Nb3Al8 (C2/m)

The starting structure is that of Mo3Al8 (C2/m), with Mo replaced by Nb.

Method
Our DFT code relaxed the cell in PBE, with our DFT code's soft PAW datasets, plane waves to 420 eV, Gaussian smearing of 0.1 eV. That geometry also served for r2SCAN+rVV10 (VASP). A copy was also relaxed with the machine-learned potential PET-OMat-S.

Computing times, on virtual CPUs of a shared Intel Xeon (Granite Rapids) server
Method | k-points | One run
PBE (our DFT code) | 9×9×3 | 83 s on 1 CPU
r2SCAN+rVV10 (VASP) | 9×9×3 | not given
PET-OMat-S | n/a | under 1 s on 1 CPU
One run is the wall time to compute the 11-atom cell from scratch, at fixed geometry with those k-points, plus any analysis of its bands, orbitals and charges, which differs between methods.

The density of states is a broadened average over interpolated bands, and can be 20% or more from the value at the Fermi level itself.

Structure
The crystal is monoclinic (C2/m). Its primitive cell in POSCAR format:
Nb3Al8
1.0
4.7605 -1.9155 -0.0622
4.7605 1.9155 -0.0622
-2.1003 0 9.8151
Al Nb
8 3
Direct
0.2693 0.2693 0.91
0.7307 0.7307 0.09
0.4619 0.4619 0.1815
0.5381 0.5381 0.8185
0.1905 0.1905 0.2728
0.8095 0.8095 0.7272
0.3609 0.3609 0.547
0.6391 0.6391 0.453
0 0 0
0.0836 0.0836 0.6421
0.9164 0.9164 0.3579

Properties
Method | Formation energy (eV/atom) | Volume per atom (Å³) | Bulk modulus (GPa) | Density of states within 0.4 eV of E_F (states/eV per atom)
PBE | −0.344 | 16.23 | n/a | 0.43
PET-OMat-S | −0.361 | 16.24 | 126 | n/a
r2SCAN+rVV10 | n/a | n/a | n/a | 0.38

It has no band gap in PBE, and the states at the Fermi level are mainly Nb d.

Stability
At 0 K, PET-OMat-S finds no imaginary vibration in a supercell of 44 atoms.